Relaxed structures: HfO2

The crystal structure of HfO2 was changed from fluorite to anatase or Pca21. The composition was held, and the atoms and the lattice relaxed within each structure's symmetry.

HfO2 (I41/amd), relaxed in PBE (CP2K):
{"group": "I4_1/amd", "origin": 2, "cell": {"a": 3.973, "c": 10.556}, "sites": [["Hf", "4b", 0, 0.25, 0.375], ["O", "8e", 0, 0.25, 0.1737]]}

HfO2 (Pca21), relaxed in PBE (CP2K):
{"group": "Pca2_1", "cell": {"a": 5.243, "b": 5.023, "c": 5.053}, "sites": [["Hf", "4a", 0.0322, 0.7342, 0.75], ["O", "4a", 0.1347, 0.9322, 0.1072], ["O", "4a", 0.2289, 0.4638, 0.4988]]}
